Crystal record: Sn4STe7 (P3m1)

Sn4STe7 was derived from Mo4STe7 (P3m1; itself made from MoTe2 by substitution) by replacing Mo by Sn.

VASP relaxed the cell in rev-vdW-DF2, with PBE PAW potentials (S, Sn_d, Te), a 450 eV cutoff, Gaussian smearing of 0.1 eV. That geometry also served for SCAN (VASP).

Computing times, on virtual CPUs of a shared server
Method | k-points | Work | Runs | Total CPU time
rev-vdW-DF2 (VASP) | 10×10×1 | 4 cells of 12 atoms, relaxed | 27 | 5 h
SCAN (VASP) | 10×10×1 | 4 cells of 12 atoms, fixed geometry | 15 | 3.3 h
This crystal was computed as one of a series. A total includes any relaxation, mostly from another method's geometry, and further runs for band edges, spin states, other properties or references, whose cells and meshes can differ.

The cell's proportions changed by 29% as it relaxed. A machine-learned potential finds that this structure, once disturbed, distorts and gains at least 54 meV per atom. The density of states is a broadened average over interpolated bands, and can be 20% or more from the value at the Fermi level itself. The formation energy's elemental references include the S8 molecule.

The crystal is trigonal (P3m1). Its primitive cell in extended XYZ format, in Å:
12
Lattice="3.5535 2.0516 0 -3.5535 2.0516 0 0 0 25.3106" pbc="T T T"
S -1.185 2.052 7.831
Sn -1.185 2.052 3.336
Sn 1.185 2.052 9.209
Sn -1.185 2.052 15.759
Sn 1.185 2.052 22.167
Te 1.185 2.052 1.152
Te 1.185 2.052 5.118
Te -1.185 2.052 11.467
Te -1.185 2.052 20.339
Te 1.185 2.052 13.594
Te 1.185 2.052 17.582
Te -1.185 2.052 24.311

Method | Formation energy (eV/atom) | Volume per atom (Å³) | Density of states within 0.4 eV of E_F (states/eV per atom)
rev-vdW-DF2 | −0.069 | 30.75 | 0.58
SCAN | n/a | n/a | 0.53

It has no band gap in rev-vdW-DF2, and the states at the Fermi level are mainly Te p.